Relaxed structures: In6Al2N5P3

One point defect at a time was put into In6Al2N5P3: P vacancy (site 2 of 3); In vacancy (site 6 of 6); N interstitial. The perfect cell has 32 atoms. Its lattice was held, and the atoms relaxed.

In6Al2N5P3 (Cm), relaxed in r2SCAN:
{"group": "Cm", "cell": {"a": 13.657, "b": 3.705, "c": 12.773, "beta": 119.43}, "sites": [["Al", "2a", 0.0197, 0.5, 0.5708], ["Al", "2a", 0.2813, 0, 0.3147], ["In", "2a", 0.0042, 0, 0.8528], ["In", "2a", 0.2401, 0, 0.7847], ["In", "2a", 0.2489, 0.5, 0.0235], ["In", "2a", 0.2539, 0.5, 0.5592], ["In", "2a", 0.4735, 0.5, 0.3185], ["In", "2a", 0.4864, 0, 0.0826], ["N", "2a", 0.1804, 0.5, 0.6745], ["N", "2a", 0.1893, 0, 0.9224], ["N", "2a", 0.4299, 0.5, 0.1284], ["N", "2a", 0.4321, 0, 0.8888], ["N", "2a", 0.4391, 0, 0.3967], ["P", "2a", 0.181, 0, 0.4172], ["P", "2a", 0.2019, 0.5, 0.1893], ["P", "2a", 0.4594, 0.5, 0.6359]]}

In6Al2N5P3 (Cm), relaxed in PBEsol:
{"group": "Cm", "cell": {"a": 13.631, "b": 3.688, "c": 12.737, "beta": 119.34}, "sites": [["Al", "2a", 0.0205, 0.5, 0.5706], ["Al", "2a", 0.2818, 0, 0.3151], ["In", "2a", 0.0039, 0, 0.8529], ["In", "2a", 0.2405, 0, 0.7854], ["In", "2a", 0.2482, 0.5, 0.0237], ["In", "2a", 0.2544, 0.5, 0.5596], ["In", "2a", 0.4733, 0.5, 0.3177], ["In", "2a", 0.4859, 0, 0.0824], ["N", "2a", 0.1812, 0.5, 0.6754], ["N", "2a", 0.1885, 0, 0.9222], ["N", "2a", 0.4291, 0.5, 0.128], ["N", "2a", 0.4318, 0, 0.8888], ["N", "2a", 0.44, 0, 0.3962], ["P", "2a", 0.1805, 0, 0.4169], ["P", "2a", 0.2008, 0.5, 0.1892], ["P", "2a", 0.4594, 0.5, 0.636]]}

A neutral P vacancy (site 2 of 3) in In6Al2N5P3 (Cm), 32-atom cell, relaxed in r2SCAN:
31
Lattice="-6.8283 -1.8524 0.0525 0 -7.4094 0 0.6382 -1.8524 11.1199" pbc="T T T"
N -3.008 -3.688 0.841
N -3.057 -7.426 0.908
N -6.58 -7.414 1.297
N -6.557 -3.699 1.287
In -0.942 -7.421 1.687
In -0.927 -3.692 1.677
In -4.571 -3.699 2.402
In -4.644 -7.415 2.49
N -4.426 -5.518 3.699
N -4.503 -1.894 3.7
P -1.622 -7.444 4.139
P -1.592 -3.669 4.14
Al -2.859 -5.552 4.799
Al -2.935 -1.857 4.772
In -6.121 -9.601 5.149
In -6.077 -5.24 5.126
P -6.13 -7.412 6.414
N -2.998 -9.265 6.71
N -2.975 -5.553 6.72
In -4.138 -3.725 7.429
In -3.954 -7.382 7.599
Al -1.302 -5.539 7.566
Al -1.458 -1.867 7.702
P -0.905 -7.41 8.928
P -0.876 -3.701 8.938
N -4.457 -3.699 9.622
N -4.415 -7.411 9.736
In -5.471 -9.262 10.267
In -5.456 -5.552 10.265
In -2.611 -3.685 10.81
In -2.576 -7.429 10.877

A neutral P vacancy (site 2 of 3) in In6Al2N5P3 (Cm), 32-atom cell, relaxed in PBEsol:
31
Lattice="-6.8156 -1.844 0.0451 0 -7.3761 0 0.6489 -1.844 11.0998" pbc="T T T"
N -2.998 -3.669 0.835
N -3.05 -7.395 0.913
N -6.569 -7.381 1.287
N -6.544 -3.683 1.275
In -0.94 -7.389 1.686
In -0.927 -3.675 1.671
In -4.567 -3.684 2.385
In -4.644 -7.381 2.481
N -4.429 -5.49 3.686
N -4.515 -1.89 3.684
P -1.616 -7.411 4.134
P -1.582 -3.654 4.131
Al -2.862 -5.525 4.794
Al -2.943 -1.851 4.755
In -6.068 -5.215 5.127
In -6.115 -9.566 5.153
P -6.109 -7.381 6.409
N -2.989 -9.224 6.693
N -2.982 -5.525 6.717
In -4.105 -3.697 7.421
In -3.931 -7.361 7.591
Al -1.299 -5.512 7.557
Al -1.384 -1.854 7.613
P -0.883 -7.38 8.909
P -0.851 -3.673 8.917
N -4.436 -3.681 9.598
N -4.388 -7.38 9.72
In -5.454 -9.218 10.242
In -5.434 -5.53 10.237
In -2.586 -3.662 10.777
In -2.549 -7.4 10.851

A neutral In vacancy (site 6 of 6) in In6Al2N5P3 (Cm), 32-atom cell, relaxed in r2SCAN (doubtful: the result may have an error that comes from the set-up or the analysis):
31
Lattice="-6.8283 -1.8524 0.0525 0 -7.4094 0 0.6382 -1.8524 11.1199" pbc="T T T"
N -3.008 -7.416 0.908
N -3.016 -3.699 0.905
N -6.559 -3.707 1.278
N -6.632 -7.409 1.647
In -0.9 -7.395 1.619
In -0.909 -3.721 1.61
In -4.625 -7.41 2.409
In -4.6 -3.702 2.407
N -4.489 -9.277 3.668
N -4.474 -5.54 3.662
P -1.684 -3.679 4.048
P -1.727 -7.43 4.056
Al -2.929 -5.537 4.774
Al -2.964 -1.869 4.808
In -6.228 -9.244 4.905
In -6.196 -5.573 4.924
P -6.151 -3.69 6.548
P -6.103 -7.42 6.581
N -2.965 -9.296 6.713
N -2.945 -5.529 6.668
In -3.813 -7.41 7.618
Al -1.339 -5.56 7.617
In -3.91 -3.711 7.611
Al -1.34 -1.852 7.635
P -0.963 -7.405 8.984
P -0.933 -3.71 9.013
N -4.284 -7.246 9.669
N -4.328 -3.869 9.662
In -5.463 -5.555 10.226
In -2.613 -7.426 10.922
In -2.643 -3.687 10.885

A neutral In vacancy (site 6 of 6) in In6Al2N5P3 (Cm), 32-atom cell, relaxed in PBEsol (doubtful: the result may have an error that comes from the set-up or the analysis):
31
Lattice="-6.8156 -1.844 0.0451 0 -7.3761 0 0.6489 -1.844 11.0998" pbc="T T T"
N -2.989 -7.375 0.892
N -2.994 -3.683 0.893
N -6.543 -3.689 1.27
N -6.614 -7.375 1.643
In -0.893 -7.36 1.611
In -0.9 -3.703 1.608
In -4.608 -7.374 2.387
In -4.584 -3.687 2.386
N -4.483 -9.234 3.644
N -4.467 -5.515 3.639
P -1.724 -7.401 4.04
P -1.684 -3.661 4.04
Al -2.932 -5.516 4.767
Al -2.97 -1.859 4.805
In -6.217 -9.205 4.881
In -6.186 -5.546 4.898
P -6.136 -3.676 6.536
P -6.11 -7.385 6.563
N -2.975 -9.244 6.713
N -2.959 -5.516 6.664
In -3.838 -7.378 7.607
Al -1.352 -5.565 7.617
In -3.9 -3.696 7.604
Al -1.343 -1.82 7.628
P -0.836 -7.376 8.991
P -0.908 -3.695 8.984
N -4.267 -7.211 9.655
N -4.309 -3.844 9.652
In -5.443 -5.532 10.206
In -2.566 -7.386 10.859
In -2.61 -3.672 10.856

A neutral N interstitial in In6Al2N5P3 (Cm), 32-atom cell, relaxed in r2SCAN:
33
Lattice="-6.8283 -1.8524 0.0525 0 -7.4094 0 0.6382 -1.8524 11.1199" pbc="T T T"
N -3.037 -3.709 0.806
N -2.954 -7.393 0.874
N -6.543 -3.747 1.149
N -6.479 -7.34 1.15
In -0.789 -7.385 1.383
In -0.933 -3.711 1.541
In -4.618 -3.712 2.316
In -4.545 -7.382 2.387
N -0.722 -7.25 3.439
N -4.337 -1.881 3.534
N -4.557 -5.505 3.597
P -1.712 -3.784 3.954
P -2.004 -7.39 4.401
Al -3.102 -5.443 4.84
Al -2.922 -2.01 4.817
In -5.992 -9.297 4.855
In -6.264 -5.614 4.893
P -6.175 -3.729 6.437
P -6.14 -7.466 6.465
N -2.993 -9.339 6.744
N -3.01 -5.491 6.761
In -3.902 -7.415 7.527
Al -1.321 -5.548 7.58
In -3.985 -3.701 7.624
Al -1.318 -1.868 7.585
P -0.947 -7.413 8.942
P -0.93 -3.708 8.968
N -4.389 -7.409 9.637
N -4.443 -3.69 9.733
In -5.478 -9.219 10.133
In -5.465 -5.585 10.14
In -2.584 -7.416 10.819
In -2.588 -3.687 10.842

A neutral N interstitial in In6Al2N5P3 (Cm), 32-atom cell, relaxed in PBEsol:
33
Lattice="-6.8156 -1.844 0.0451 0 -7.3761 0 0.6489 -1.844 11.0998" pbc="T T T"
N -3.017 -3.693 0.794
N -2.941 -7.362 0.864
N -6.466 -7.309 1.144
N -6.53 -3.727 1.151
In -0.795 -7.351 1.401
In -0.925 -3.698 1.537
In -4.598 -3.701 2.293
In -4.536 -7.351 2.361
N -0.722 -7.132 3.451
N -4.299 -1.869 3.496
N -4.555 -5.49 3.57
P -1.714 -3.785 3.94
P -1.963 -7.337 4.471
In -5.955 -9.288 4.81
Al -3.131 -5.413 4.845
Al -2.907 -2.002 4.804
In -6.258 -5.639 4.866
P -6.157 -3.744 6.401
P -6.121 -7.48 6.451
N -3.004 -9.289 6.731
N -3.03 -5.453 6.764
In -3.897 -7.374 7.52
Al -1.325 -5.521 7.549
Al -1.316 -1.846 7.548
In -3.99 -3.669 7.618
P -0.917 -7.375 8.915
P -0.902 -3.684 8.933
N -4.366 -7.37 9.624
N -4.421 -3.669 9.721
In -5.455 -9.173 10.116
In -5.446 -5.553 10.125
In -2.552 -7.386 10.785
In -2.555 -3.67 10.805
